Relaxed structures: Mn4HgO5

In Mn4HgO5, the spins of the Mn atoms were started parallel, alternating in sign from one plane of Mn to the next, or absent. Indices refer to the conventional cell of the ordered crystal (I4/m). The atoms, the lattice and the sizes of the moments relaxed in each state.

Mn4HgO5 (I4/m), spins ferromagnetic, relaxed in r2SCAN (VASP):
{"group": "I4/m", "cell": {"a": 7.403, "c": 4.329}, "sites": [["Hg", "2a", 0, 0, 0], ["Mn", "8h", 0.1112, 0.6973, 0.5], ["O", "2b", 0, 0, 0.5], ["O", "8h", 0.135, 0.661, 0]]}

Mn4HgO5 (I4/m), spins ferromagnetic, relaxed in PBEsol (VASP):
{"group": "I4/m", "cell": {"a": 7.357, "c": 4.314}, "sites": [["Hg", "2a", 0, 0, 0], ["Mn", "8h", 0.1118, 0.7012, 0.5], ["O", "2b", 0, 0, 0.5], ["O", "8h", 0.1405, 0.6565, 0]]}

Mn4HgO5 (I4/m), spins ferromagnetic, relaxed in mBEEF (VASP):
{"group": "I4/m", "cell": {"a": 7.495, "c": 4.294}, "sites": [["Hg", "2a", 0, 0, 0], ["Mn", "8h", 0.1089, 0.703, 0.5], ["O", "2b", 0, 0, 0.5], ["O", "8h", 0.1416, 0.6589, 0]]}

Mn4HgO5 (I4/m), spins alternating (001) planes, relaxed in r2SCAN (VASP):
{"group": "I4/m", "cell": {"a": 7.379, "c": 4.321}, "sites": [["Hg", "2a", 0, 0, 0], ["Mn", "8h", 0.1129, 0.6962, 0.5], ["O", "2b", 0, 0, 0.5], ["O", "8h", 0.1343, 0.6595, 0]]}

Mn4HgO5 (I4/m), spins alternating (001) planes, relaxed in PBEsol (VASP):
{"group": "I4/m", "cell": {"a": 7.374, "c": 4.251}, "sites": [["Hg", "2a", 0, 0, 0], ["Mn", "8h", 0.1157, 0.7032, 0.5], ["O", "2b", 0, 0, 0.5], ["O", "8h", 0.1447, 0.6493, 0]]}

Mn4HgO5 (I4/m), no spin, relaxed in r2SCAN (VASP):
{"group": "I4/m", "cell": {"a": 6.832, "c": 4.129}, "sites": [["Hg", "2a", 0, 0, 0], ["Mn", "8h", 0.1332, 0.6948, 0.5], ["O", "2b", 0, 0, 0.5], ["O", "8h", 0.1159, 0.6415, 0]]}

Mn4HgO5 (I4/m), no spin, relaxed in PBEsol (VASP):
{"group": "I4/m", "cell": {"a": 6.707, "c": 4.2}, "sites": [["Hg", "2a", 0, 0, 0], ["Mn", "8h", 0.1511, 0.6951, 0.5], ["O", "2b", 0, 0, 0.5], ["O", "8h", 0.1236, 0.6293, 0]]}

Mn4HgO5 (I4/m), no spin, relaxed in mBEEF (VASP):
{"group": "I4/m", "cell": {"a": 6.866, "c": 4.107}, "sites": [["Hg", "2a", 0, 0, 0], ["Mn", "8h", 0.1336, 0.699, 0.5], ["O", "2b", 0, 0, 0.5], ["O", "8h", 0.1177, 0.6428, 0]]}
